Relaxed structures: Ge2Si5C5Sn2

In Ge2Si5C5Sn2, one Ge atom in 6 (site 2 of 2) was replaced by Al, In or Pb. All runs used one cell of 42 atoms, in which the atoms and the lattice relaxed.

Ge2Si5C5Sn2 (started in R3m), relaxed in PBEsol (doubtful: it relaxed to a cell whose proportions differ from the given one's by over 8%):
{"group": "Cm", "cell": {"a": 5.881, "b": 3.396, "c": 20.409, "beta": 95.52}, "sites": [["C", "2a", 0.0039, 0, 0.0117], ["C", "2a", 0.0735, 0.5, 0.7204], ["C", "2a", 0.2104, 0.5, 0.1314], ["C", "2a", 0.3568, 0.5, 0.5705], ["C", "2a", 0.4267, 0, 0.2802], ["Ge", "2a", 0.1429, 0, 0.4286], ["Ge", "2a", 0.2895, 0, 0.8686], ["Si", "2a", 0.035, 0, 0.1052], ["Si", "2a", 0.1038, 0.5, 0.8114], ["Si", "2a", 0.1818, 0, 0.5455], ["Si", "2a", 0.3286, 0, 0.9858], ["Si", "2a", 0.4571, 0, 0.3713], ["Sn", "2a", 0.2465, 0.5, 0.2396], ["Sn", "2a", 0.3933, 0.5, 0.6799]]}

Ge2Si5C5Sn2 (R3m), relaxed in r2SCAN+rVV10:
{"group": "R3m", "cell": {"a": 3.415, "c": 60.583}, "sites": [["C", "3a", 0, 0, 0.1431], ["C", "3a", 0, 0, 0.2894], ["C", "3a", 0, 0, 0.4265], ["C", "3a", 0, 0, 0.573], ["C", "3a", 0, 0, 0.9962], ["Ge", "3a", 0, 0, 0.711], ["Ge", "3a", 0, 0, 0.8574], ["Si", "3a", 0, 0, 0.3959], ["Si", "3a", 0, 0, 0.5424], ["Si", "3a", 0, 0, 0.6719], ["Si", "3a", 0, 0, 0.8184], ["Si", "3a", 0, 0, 0.965], ["Sn", "3a", 0, 0, 0.1064], ["Sn", "3a", 0, 0, 0.253]]}

Ge2Si5C5Sn2 (started in R3m), relaxed in HSE06:
{"group": "Cm", "cell": {"a": 5.917, "b": 3.416, "c": 20.277, "beta": 95.59}, "sites": [["C", "2a", 0.0037, 0, 0.0114], ["C", "2a", 0.0733, 0.5, 0.72], ["C", "2a", 0.2107, 0.5, 0.1321], ["C", "2a", 0.3571, 0.5, 0.5712], ["C", "2a", 0.4269, 0, 0.2804], ["Ge", "2a", 0.1425, 0, 0.4273], ["Ge", "2a", 0.289, 0, 0.8669], ["Si", "2a", 0.035, 0, 0.1052], ["Si", "2a", 0.1041, 0.5, 0.8122], ["Si", "2a", 0.1816, 0, 0.5447], ["Si", "2a", 0.328, 0, 0.9843], ["Si", "2a", 0.4575, 0, 0.3724], ["Sn", "2a", 0.247, 0.5, 0.241], ["Sn", "2a", 0.3936, 0.5, 0.6808]]}

Al substituting for Ge (site 2 of 2) in Ge2Si5C5Sn2 (R3m), 1 in 6, relaxed in r2SCAN:
42
Lattice="-5.1108 -2.9507 -0.0004 -5.1109 2.951 -0.0002 -1.705 -0.9844 -20.4152" pbc="T T T"
Si -5.112 -2.952 -20.169
Si -6.816 -0.001 -20.116
Si -3.409 -0.001 -20.116
Al -5.112 -2.952 -17.802
Ge -6.815 0 -17.685
Ge -3.408 0 -17.685
Si -6.768 -1.995 -16.515
Si -3.457 -1.996 -16.515
Si -5.112 1.038 -16.515
C -6.823 -1.963 -14.66
C -3.401 -1.963 -14.66
C -5.112 0.974 -14.66
Sn -8.524 -0.981 -13.85
Sn -5.112 -0.989 -13.85
Sn -1.701 -0.982 -13.85
C -8.521 -0.982 -11.621
C -5.112 -0.987 -11.62
C -1.702 -0.983 -11.62
Si -5.112 -2.951 -11.09
Si -6.815 0 -11.094
Si -3.408 0 -11.094
Ge -5.112 -2.951 -8.723
Ge -6.814 -0.001 -8.725
Ge -3.408 0.001 -8.725
Si -6.815 -1.967 -7.604
Si -3.407 -1.967 -7.608
Si -5.111 0.983 -7.604
C -6.815 -1.967 -5.751
C -3.407 -1.967 -5.756
C -5.111 0.983 -5.75
Sn -8.518 -0.981 -4.933
Sn -5.109 -0.985 -4.933
Sn -1.705 -0.985 -4.933
C -8.518 -0.98 -2.73
C -5.108 -0.985 -2.73
C -1.706 -0.985 -2.73
Si -5.119 -2.956 -2.179
Si -6.806 -0.005 -2.179
Si -3.407 0.009 -2.178
C -5.129 -2.961 -0.287
C -6.797 -0.01 -0.288
C -3.408 0.021 -0.287

Al substituting for Ge (site 2 of 2) in Ge2Si5C5Sn2 (R3m), 1 in 6, relaxed in PBEsol (doubtful: it relaxed to a cell whose proportions differ from the given one's by over 8%):
42
Lattice="-5.0577 -2.9201 0.001 -5.0573 2.9193 0.0005 -1.683 -0.9717 -20.5665" pbc="T T T"
Si -5.054 -2.918 -20.368
Si -6.74 0.002 -20.303
Si -3.368 0.002 -20.304
Al -5.055 -2.919 -17.999
Ge -6.741 0.001 -17.852
Ge -3.369 0.001 -17.852
Si -6.673 -1.985 -16.608
Si -3.437 -1.985 -16.609
Si -5.055 1.053 -16.608
C -6.745 -1.943 -14.764
C -3.365 -1.943 -14.765
C -5.055 0.969 -14.765
Sn -8.428 -0.972 -13.927
Sn -5.055 -0.974 -13.927
Sn -1.682 -0.971 -13.928
C -8.429 -0.972 -11.699
C -5.056 -0.974 -11.699
C -1.683 -0.972 -11.7
Si -5.057 -2.919 -11.19
Si -6.741 0 -11.193
Si -3.37 0.001 -11.194
Ge -5.058 -2.92 -8.812
Ge -6.741 -0.001 -8.815
Ge -3.371 0.002 -8.815
Si -6.743 -1.946 -7.621
Si -3.371 -1.946 -7.626
Si -5.057 0.973 -7.621
C -6.744 -1.947 -5.775
C -3.371 -1.946 -5.782
C -5.057 0.973 -5.776
Sn -8.429 -0.971 -4.937
Sn -5.055 -0.975 -4.937
Sn -1.688 -0.974 -4.938
C -8.429 -0.969 -2.741
C -5.053 -0.976 -2.742
C -1.689 -0.975 -2.742
Si -5.067 -2.925 -2.201
Si -6.734 -0.006 -2.201
Si -3.371 0.011 -2.201
C -5.074 -2.93 -0.303
C -6.725 -0.01 -0.302
C -3.371 0.02 -0.303

Al substituting for Ge (site 2 of 2) in Ge2Si5C5Sn2 (R3m), 1 in 6, relaxed in r2SCAN+rVV10:
42
Lattice="-5.0952 -2.9417 -0.0002 -5.0953 2.9419 -0.0001 -1.6991 -0.981 -20.4061" pbc="T T T"
Si -5.096 -2.942 -20.165
Si -6.794 0 -20.11
Si -3.398 0 -20.109
Al -5.096 -2.942 -17.802
Ge -6.794 0 -17.682
Ge -3.397 0 -17.682
Si -6.744 -1.99 -16.504
Si -3.448 -1.991 -16.504
Si -5.096 1.038 -16.504
C -6.802 -1.957 -14.653
C -3.39 -1.957 -14.653
C -5.096 0.972 -14.653
Sn -8.497 -0.978 -13.84
Sn -5.096 -0.986 -13.84
Sn -1.695 -0.979 -13.84
C -8.495 -0.979 -11.614
C -5.096 -0.983 -11.614
C -1.697 -0.98 -11.614
Si -5.096 -2.942 -11.088
Si -6.794 0 -11.092
Si -3.397 0 -11.092
Ge -5.096 -2.942 -8.724
Ge -6.793 0 -8.727
Ge -3.397 0.001 -8.727
Si -6.794 -1.961 -7.596
Si -3.397 -1.961 -7.6
Si -5.095 0.98 -7.596
C -3.396 -1.961 -5.752
C -6.794 -1.961 -5.746
C -5.095 0.98 -5.746
Sn -8.492 -0.978 -4.926
Sn -5.093 -0.982 -4.926
Sn -1.7 -0.982 -4.926
C -8.492 -0.977 -2.728
C -5.092 -0.982 -2.728
C -1.701 -0.982 -2.727
Si -5.104 -2.947 -2.179
Si -6.785 -0.005 -2.179
Si -3.397 0.01 -2.178
C -5.113 -2.952 -0.288
C -6.776 -0.01 -0.288
C -3.397 0.021 -0.288

Al substituting for Ge (site 2 of 2) in Ge2Si5C5Sn2 (R3m), 1 in 6, relaxed in HSE06:
42
Lattice="-5.0992 -2.944 -0.0005 -5.0994 2.9444 -0.0002 -1.7013 -0.9822 -20.3766" pbc="T T T"
Si -5.101 -2.945 -20.138
Si -6.801 -0.001 -20.084
Si -3.401 -0.001 -20.084
Al -5.101 -2.945 -17.77
Ge -6.8 0 -17.654
Ge -3.401 -0.001 -17.653
Si -6.749 -1.993 -16.478
Si -3.452 -1.993 -16.478
Si -5.1 1.04 -16.478
C -6.808 -1.959 -14.622
C -3.393 -1.959 -14.622
C -5.1 0.972 -14.621
Sn -8.504 -0.979 -13.826
Sn -5.1 -0.987 -13.826
Sn -1.696 -0.979 -13.826
C -8.502 -0.98 -11.608
C -5.1 -0.984 -11.607
C -1.699 -0.981 -11.607
Si -5.1 -2.945 -11.072
Si -6.8 0 -11.075
Si -3.4 0 -11.075
Ge -5.101 -2.945 -8.703
Ge -6.799 -0.001 -8.705
Ge -3.4 0.001 -8.705
Si -6.8 -1.963 -7.584
Si -3.4 -1.963 -7.588
Si -5.1 0.981 -7.584
C -6.8 -1.963 -5.729
C -3.399 -1.963 -5.734
C -5.1 0.981 -5.729
Sn -8.499 -0.979 -4.926
Sn -5.098 -0.983 -4.925
Sn -1.702 -0.982 -4.925
C -8.499 -0.978 -2.731
C -5.097 -0.983 -2.731
C -1.703 -0.983 -2.73
Si -5.107 -2.949 -2.178
Si -6.792 -0.004 -2.178
Si -3.4 0.009 -2.178
C -5.116 -2.954 -0.29
C -6.783 -0.01 -0.291
C -3.4 0.019 -0.29

In substituting for Ge (site 2 of 2) in Ge2Si5C5Sn2 (R3m), 1 in 6, relaxed in r2SCAN:
42
Lattice="-5.1197 -2.9559 0 -5.1197 2.9559 0 -1.7067 -0.9854 -20.518" pbc="T T T"
Si -5.12 -2.956 -20.373
Si -6.826 0 -20.261
Si -3.413 0 -20.261
In -5.121 -2.957 -17.944
Ge -6.826 0.001 -17.778
Ge -3.412 0 -17.778
Si -6.859 -1.951 -16.541
Si -3.382 -1.953 -16.542
Si -5.119 0.947 -16.541
C -6.839 -1.963 -14.695
C -3.401 -1.964 -14.695
C -5.12 0.971 -14.695
Sn -8.542 -0.98 -13.875
Sn -5.12 -0.995 -13.875
Sn -1.698 -0.98 -13.875
C -8.538 -0.983 -11.649
C -5.12 -0.991 -11.649
C -1.702 -0.983 -11.649
Si -5.12 -2.956 -11.116
Si -6.826 0 -11.122
Si -3.413 0 -11.122
Ge -5.121 -2.957 -8.752
Ge -6.825 -0.001 -8.756
Ge -3.413 0.001 -8.756
Si -6.827 -1.97 -7.642
Si -3.413 -1.97 -7.647
Si -5.12 0.985 -7.642
C -6.827 -1.97 -5.786
C -3.412 -1.97 -5.793
C -5.119 0.985 -5.786
Sn -8.533 -0.982 -4.974
Sn -5.117 -0.987 -4.974
Sn -1.709 -0.986 -4.974
C -8.533 -0.981 -2.769
C -5.116 -0.987 -2.769
C -1.71 -0.987 -2.769
Si -5.133 -2.963 -2.226
Si -6.813 -0.008 -2.226
Si -3.413 0.015 -2.226
C -5.143 -2.969 -0.329
C -6.803 -0.013 -0.329
C -3.413 0.027 -0.329

In substituting for Ge (site 2 of 2) in Ge2Si5C5Sn2 (R3m), 1 in 6, relaxed in PBEsol (doubtful: it relaxed to a cell whose proportions differ from the given one's by over 8%):
42
Lattice="-5.0517 -2.9166 0.0008 -5.0516 2.9164 0.0004 -1.6817 -0.9709 -20.7455" pbc="T T T"
Si -5.049 -2.915 -20.658
Si -6.733 0.002 -20.537
Si -3.365 0.002 -20.537
In -5.05 -2.916 -18.218
Ge -6.734 0.001 -18.021
Ge -3.366 0.001 -18.021
Si -6.749 -1.935 -16.687
Si -3.351 -1.935 -16.687
Si -5.05 0.955 -16.688
C -6.742 -1.939 -14.853
C -3.359 -1.939 -14.854
C -5.05 0.964 -14.854
Sn -8.423 -0.969 -13.998
Sn -5.05 -0.977 -13.998
Sn -1.678 -0.969 -13.998
C -8.42 -0.97 -11.767
C -5.05 -0.974 -11.768
C -1.68 -0.97 -11.768
Si -5.05 -2.916 -11.261
Si -6.733 0.001 -11.267
Si -3.366 0.001 -11.267
Ge -5.053 -2.917 -8.882
Ge -6.734 -0.001 -8.885
Ge -3.367 0.002 -8.885
Si -6.736 -1.944 -7.676
Si -3.367 -1.944 -7.681
Si -5.051 0.972 -7.676
C -6.736 -1.944 -5.832
C -3.368 -1.944 -5.84
C -5.052 0.972 -5.833
Sn -8.42 -0.97 -4.989
Sn -5.049 -0.974 -4.989
Sn -1.686 -0.974 -4.99
C -8.419 -0.967 -2.792
C -5.047 -0.975 -2.793
C -1.689 -0.975 -2.793
Si -5.064 -2.924 -2.257
Si -6.722 -0.007 -2.257
Si -3.367 0.015 -2.258
C -5.072 -2.929 -0.352
C -6.713 -0.012 -0.352
C -3.367 0.025 -0.353

In substituting for Ge (site 2 of 2) in Ge2Si5C5Sn2 (R3m), 1 in 6, relaxed in r2SCAN+rVV10:
42
Lattice="-5.1046 -2.9471 0.0001 -5.1045 2.9471 0 -1.7016 -0.9824 -20.5009" pbc="T T T"
Si -5.104 -2.947 -20.363
Si -6.806 0 -20.245
Si -3.403 0 -20.245
In -5.105 -2.948 -17.939
Ge -6.806 0 -17.768
Ge -3.403 0 -17.768
Si -6.835 -1.948 -16.525
Si -3.375 -1.949 -16.526
Si -5.105 0.949 -16.525
C -6.818 -1.958 -14.683
C -3.391 -1.958 -14.683
C -5.105 0.968 -14.683
Sn -8.516 -0.978 -13.86
Sn -5.105 -0.992 -13.86
Sn -1.693 -0.978 -13.86
C -8.512 -0.98 -11.637
C -5.105 -0.987 -11.637
C -1.698 -0.98 -11.637
Si -5.105 -2.948 -11.109
Si -6.806 0 -11.115
Si -3.403 0 -11.115
Ge -6.805 -0.001 -8.753
Ge -3.403 0.001 -8.753
Ge -5.106 -2.948 -8.749
Si -6.806 -1.965 -7.632
Si -3.403 -1.965 -7.638
Si -5.105 0.982 -7.632
C -6.806 -1.964 -5.78
C -3.402 -1.964 -5.787
C -5.104 0.982 -5.78
Sn -8.508 -0.979 -4.966
Sn -5.102 -0.984 -4.966
Sn -1.704 -0.984 -4.966
C -8.507 -0.977 -2.766
C -5.1 -0.985 -2.766
C -1.705 -0.985 -2.766
Si -5.118 -2.955 -2.225
Si -6.793 -0.008 -2.225
Si -3.403 0.015 -2.225
C -5.128 -2.96 -0.328
C -6.782 -0.013 -0.328
C -3.403 0.027 -0.328

In substituting for Ge (site 2 of 2) in Ge2Si5C5Sn2 (R3m), 1 in 6, relaxed in HSE06:
42
Lattice="-5.1056 -2.9477 -0.0003 -5.1058 2.948 -0.0001 -1.7029 -0.9832 -20.4821" pbc="T T T"
Si -5.107 -2.949 -20.344
Si -6.809 -0.001 -20.228
Si -3.405 -0.001 -20.228
In -5.107 -2.949 -17.919
Ge -6.808 0 -17.746
Ge -3.404 0 -17.746
Si -6.832 -1.951 -16.508
Si -3.381 -1.952 -16.508
Si -5.106 0.954 -16.507
C -6.82 -1.959 -14.661
C -3.393 -1.959 -14.661
C -5.106 0.969 -14.661
Sn -8.518 -0.978 -13.855
Sn -5.106 -0.992 -13.855
Sn -1.695 -0.978 -13.855
C -8.514 -0.98 -11.64
C -5.106 -0.988 -11.64
C -1.698 -0.981 -11.64
Si -5.107 -2.948 -11.103
Si -6.808 0 -11.109
Si -3.404 0 -11.109
Ge -5.107 -2.949 -8.736
Ge -6.807 -0.001 -8.74
Ge -3.404 0.001 -8.74
Si -6.808 -1.965 -7.621
Si -3.404 -1.965 -7.626
Si -5.106 0.982 -7.621
C -6.808 -1.965 -5.765
C -3.403 -1.965 -5.772
C -5.106 0.982 -5.765
Sn -8.51 -0.979 -4.965
Sn -5.103 -0.984 -4.965
Sn -1.704 -0.984 -4.965
C -8.51 -0.978 -2.768
C -5.102 -0.985 -2.768
C -1.706 -0.985 -2.768
Si -5.119 -2.956 -2.224
Si -6.794 -0.008 -2.224
Si -3.404 0.015 -2.224
C -5.128 -2.961 -0.33
C -6.786 -0.013 -0.33
C -3.404 0.025 -0.33

Pb substituting for Ge (site 2 of 2) in Ge2Si5C5Sn2 (R3m), 1 in 6, relaxed in r2SCAN:
42
Lattice="-5.1397 -2.9674 0.0002 -5.1394 2.9669 0.0001 -1.7128 -0.9889 -20.4593" pbc="T T T"
Si -5.139 -2.967 -20.387
Si -6.852 0 -20.202
Si -3.425 0 -20.202
Pb -5.14 -2.968 -17.865
Ge -6.852 0.001 -17.74
Ge -3.425 0 -17.74
Si -6.95 -1.921 -16.5
Si -3.331 -1.923 -16.5
Si -5.138 0.876 -16.5
C -6.869 -1.969 -14.656
C -3.411 -1.969 -14.655
C -5.14 0.971 -14.656
Sn -8.579 -0.982 -13.836
Sn -5.14 -1.004 -13.837
Sn -1.701 -0.982 -13.837
C -8.569 -0.988 -11.614
C -5.14 -0.993 -11.614
C -1.71 -0.987 -11.614
Si -5.14 -2.968 -11.083
Si -6.853 0 -11.084
Si -3.426 0 -11.084
Ge -5.14 -2.968 -8.719
Ge -6.852 0 -8.72
Ge -3.426 0.001 -8.72
Si -6.852 -1.978 -7.625
Si -3.427 -1.978 -7.627
Si -5.139 0.989 -7.625
C -6.853 -1.978 -5.766
C -3.426 -1.978 -5.77
C -5.139 0.989 -5.766
Sn -8.566 -0.988 -4.961
Sn -5.138 -0.99 -4.961
Sn -1.714 -0.99 -4.961
C -8.566 -0.987 -2.754
C -5.138 -0.99 -2.754
C -1.715 -0.99 -2.754
Si -5.146 -2.971 -2.22
Si -6.846 -0.004 -2.22
Si -3.426 0.008 -2.22
C -5.161 -2.979 -0.315
C -6.831 -0.012 -0.315
C -3.426 0.025 -0.315

Pb substituting for Ge (site 2 of 2) in Ge2Si5C5Sn2 (R3m), 1 in 6, relaxed in PBEsol (doubtful: it relaxed to a cell whose proportions differ from the given one's by over 8%):
42
Lattice="-5.0865 -2.9367 -0.0007 -5.0863 2.9363 -0.0003 -1.6977 -0.9802 -20.6096" pbc="T T T"
Si -5.09 -2.938 -20.574
Si -6.785 -0.002 -20.388
Si -3.394 -0.002 -20.388
Pb -5.086 -2.937 -18.032
Ge -6.783 0 -17.911
Ge -3.391 -0.001 -17.911
Si -6.887 -1.898 -16.6
Si -3.287 -1.898 -16.598
Si -5.087 0.858 -16.6
C -6.796 -1.951 -14.762
C -3.379 -1.951 -14.76
C -5.087 0.962 -14.762
Sn -8.49 -0.973 -13.924
Sn -5.088 -0.993 -13.924
Sn -1.684 -0.973 -13.923
C -8.48 -0.978 -11.697
C -5.087 -0.982 -11.696
C -1.694 -0.978 -11.696
Si -5.087 -2.937 -11.193
Si -6.782 -0.001 -11.192
Si -3.391 0 -11.192
Ge -5.088 -2.937 -8.815
Ge -6.782 -0.001 -8.816
Ge -3.392 0 -8.815
Si -6.783 -1.959 -7.64
Si -3.392 -1.959 -7.642
Si -5.087 0.979 -7.64
C -6.784 -1.959 -5.792
C -3.392 -1.958 -5.795
C -5.088 0.977 -5.792
Sn -8.479 -0.979 -4.964
Sn -5.087 -0.981 -4.963
Sn -1.698 -0.98 -4.963
C -8.479 -0.978 -2.766
C -5.086 -0.981 -2.766
C -1.698 -0.981 -2.765
Si -5.094 -2.941 -2.239
Si -6.777 -0.005 -2.239
Si -3.392 0.007 -2.239
C -5.108 -2.949 -0.33
C -6.762 -0.013 -0.33
C -3.392 0.023 -0.33

Pb substituting for Ge (site 2 of 2) in Ge2Si5C5Sn2 (R3m), 1 in 6, relaxed in r2SCAN+rVV10:
42
Lattice="-5.1252 -2.959 0.0003 -5.1248 2.9583 0.0001 -1.7078 -0.986 -20.4375" pbc="T T T"
Si -5.124 -2.958 -20.366
Si -6.832 0 -20.183
Si -3.415 0 -20.183
Pb -5.126 -2.959 -17.849
Ge -6.832 0.001 -17.726
Ge -3.414 0 -17.726
Si -6.931 -1.915 -16.481
Si -3.322 -1.918 -16.481
Si -5.123 0.872 -16.481
C -6.849 -1.964 -14.639
C -3.401 -1.964 -14.639
C -5.125 0.968 -14.639
Sn -8.554 -0.98 -13.819
Sn -5.125 -1.001 -13.819
Sn -1.696 -0.979 -13.82
C -8.545 -0.985 -11.6
C -5.125 -0.99 -11.6
C -1.706 -0.985 -11.601
Si -5.125 -2.959 -11.074
Si -6.833 -0.001 -11.074
Si -3.417 0 -11.075
Ge -5.126 -2.959 -8.714
Ge -6.832 -0.001 -8.716
Ge -3.416 0 -8.716
Si -6.833 -1.973 -7.614
Si -3.417 -1.973 -7.617
Si -5.125 0.986 -7.614
C -6.833 -1.973 -5.759
C -3.416 -1.972 -5.762
C -5.125 0.986 -5.759
Sn -8.542 -0.985 -4.952
Sn -5.124 -0.987 -4.952
Sn -1.709 -0.987 -4.953
C -8.541 -0.984 -2.75
C -5.123 -0.988 -2.75
C -1.71 -0.987 -2.751
Si -5.132 -2.963 -2.218
Si -6.826 -0.004 -2.218
Si -3.416 0.008 -2.218
C -5.146 -2.971 -0.315
C -6.812 -0.012 -0.315
C -3.416 0.024 -0.315

Pb substituting for Ge (site 2 of 2) in Ge2Si5C5Sn2 (R3m), 1 in 6, relaxed in HSE06:
42
Lattice="-5.12 -2.956 -0.0001 -5.12 2.956 -0.0001 -1.7072 -0.9856 -20.4416" pbc="T T T"
Si -5.121 -2.956 -20.37
Si -6.827 0 -20.193
Si -3.414 0 -20.193
Pb -5.12 -2.956 -17.851
Ge -6.828 0 -17.732
Ge -3.414 -0.001 -17.732
Si -6.922 -1.916 -16.481
Si -3.319 -1.916 -16.48
Si -5.121 0.875 -16.481
C -6.842 -1.962 -14.637
C -3.399 -1.962 -14.636
C -5.121 0.968 -14.637
Sn -8.546 -0.979 -13.828
Sn -5.121 -0.999 -13.828
Sn -1.695 -0.979 -13.828
C -8.537 -0.984 -11.615
C -5.12 -0.989 -11.615
C -1.704 -0.984 -11.615
Si -5.12 -2.956 -11.083
Si -6.827 0 -11.084
Si -3.414 0 -11.084
Ge -5.121 -2.956 -8.715
Ge -6.826 0 -8.716
Ge -3.413 0 -8.716
Si -6.827 -1.971 -7.606
Si -3.413 -1.971 -7.608
Si -5.12 0.985 -7.606
C -3.413 -1.971 -5.752
C -6.827 -1.971 -5.749
C -5.12 0.985 -5.749
Sn -8.534 -0.984 -4.951
Sn -5.119 -0.986 -4.951
Sn -1.707 -0.986 -4.951
C -8.534 -0.983 -2.754
C -5.118 -0.986 -2.754
C -1.708 -0.986 -2.754
Si -5.126 -2.959 -2.219
Si -6.821 -0.003 -2.219
Si -3.413 0.007 -2.219
C -5.139 -2.967 -0.318
C -6.808 -0.011 -0.318
C -3.413 0.022 -0.318
